Relaxed structures: NbIr3

In NbIr3, every Ir atom was replaced by Ni or Pt. Each began in the structure of NbIr3, and the atoms and the lattice relaxed within its symmetry.

NbIr3 (P63/mmc), relaxed in SCAN (VASP):
{"group": "P6_3/mmc", "cell": {"a": 5.48, "c": 4.407}, "sites": [["Ir", "6h", 0.1632, 0.3264, 0.75], ["Nb", "2c", "1/3", "2/3", 0.25]]}

NbNi3 (P63/mmc), relaxed in SCAN (VASP):
{"group": "P6_3/mmc", "cell": {"a": 5.066, "c": 4.276}, "sites": [["Nb", "2c", "1/3", "2/3", 0.25], ["Ni", "6h", 0.1625, 0.325, 0.75]]}

NbPt3 (P63/mmc), relaxed in PBEsol (our DFT code):
{"group": "P6_3/mmc", "cell": {"a": 5.542, "c": 4.629}, "sites": [["Nb", "2c", "1/3", "2/3", 0.25], ["Pt", "6h", 0.1686, 0.3371, 0.75]]}

NbPt3 (P63/mmc), relaxed in SCAN (VASP):
{"group": "P6_3/mmc", "cell": {"a": 5.505, "c": 4.629}, "sites": [["Nb", "2c", "1/3", "2/3", 0.25], ["Pt", "6h", 0.1685, 0.3369, 0.75]]}

NbPt3 (P63/mmc), held on the lattice of NbIr3, relaxed in r2SCAN (our DFT code):
{"group": "P6_3/mmc", "cell": {"a": 5.544, "c": 4.455}, "sites": [["Nb", "2c", "1/3", "2/3", 0.25], ["Pt", "6h", 0.1688, 0.3376, 0.75]]}

NbPt3 (P63/mmc), held on the lattice of NbIr3, relaxed in PBEsol (our DFT code):
{"group": "P6_3/mmc", "cell": {"a": 5.518, "c": 4.435}, "sites": [["Nb", "2c", "1/3", "2/3", 0.25], ["Pt", "6h", 0.1687, 0.3373, 0.75]]}

NbPt3 (P63/mmc), held on the lattice of NbIr3, relaxed in SCAN (VASP):
{"group": "P6_3/mmc", "cell": {"a": 5.48, "c": 4.407}, "sites": [["Nb", "2c", "1/3", "2/3", 0.25], ["Pt", "6h", 0.1684, 0.3368, 0.75]]}
